Relaxed structures: InAl2N3

In InAl2N3, every In atom was replaced by Sc, Ga or Y. Each began in the structure of InAl2N3, and the atoms and the lattice relaxed within its symmetry.

ScAl2N3 (Cm), relaxed in PBE (VASP):
{"group": "Cm", "cell": {"a": 11.634, "b": 3.257, "c": 7.643, "beta": 101.92}, "sites": [["Al", "2a", 0.1124, 0, 0.2201], ["Al", "2a", 0.2253, 0.5, 0.9544], ["Al", "2a", 0.2799, 0.5, 0.5547], ["Al", "2a", 0.3822, 0, 0.2729], ["N", "2a", 0.1037, 0.5, 0.0866], ["N", "2a", 0.1639, 0.5, 0.7022], ["N", "2a", 0.254, 0, 0.4105], ["N", "2a", 0.3094, 0, 0.0266], ["N", "2a", 0.4234, 0.5, 0.7213], ["N", "2a", 0.4732, 0.5, 0.3254], ["Sc", "2a", 0.0653, 0, 0.5967], ["Sc", "2a", 0.4473, 0, 0.8886]]}

YAl2N3 (Cm), relaxed in PBE (VASP):
{"group": "Cm", "cell": {"a": 12.05, "b": 3.335, "c": 7.858, "beta": 102.6}, "sites": [["Al", "2a", 0.1135, 0, 0.2158], ["Al", "2a", 0.221, 0.5, 0.9643], ["Al", "2a", 0.2845, 0.5, 0.5547], ["Al", "2a", 0.3784, 0, 0.2717], ["N", "2a", 0.1048, 0.5, 0.0914], ["N", "2a", 0.1809, 0.5, 0.713], ["N", "2a", 0.2527, 0, 0.4121], ["N", "2a", 0.2974, 0, 0.0378], ["N", "2a", 0.4254, 0.5, 0.7097], ["N", "2a", 0.4696, 0.5, 0.3069], ["Y", "2a", 0.0739, 0, 0.5907], ["Y", "2a", 0.4378, 0, 0.8919]]}

YAl2N3 (Cm), held on the lattice of InAl2N3, relaxed in PBE (VASP):
{"group": "Cm", "cell": {"a": 12.059, "b": 3.254, "c": 7.745, "beta": 104.51}, "sites": [["Al", "2a", 0.1092, 0, 0.2119], ["Al", "2a", 0.2159, 0.5, 0.9713], ["Al", "2a", 0.2889, 0.5, 0.548], ["Al", "2a", 0.3803, 0, 0.2775], ["N", "2a", 0.0945, 0.5, 0.0823], ["N", "2a", 0.1974, 0.5, 0.7188], ["N", "2a", 0.2527, 0, 0.4086], ["N", "2a", 0.2915, 0, 0.0461], ["N", "2a", 0.4329, 0.5, 0.7033], ["N", "2a", 0.4722, 0.5, 0.3115], ["Y", "2a", 0.0822, 0, 0.5977], ["Y", "2a", 0.4222, 0, 0.8832]]}
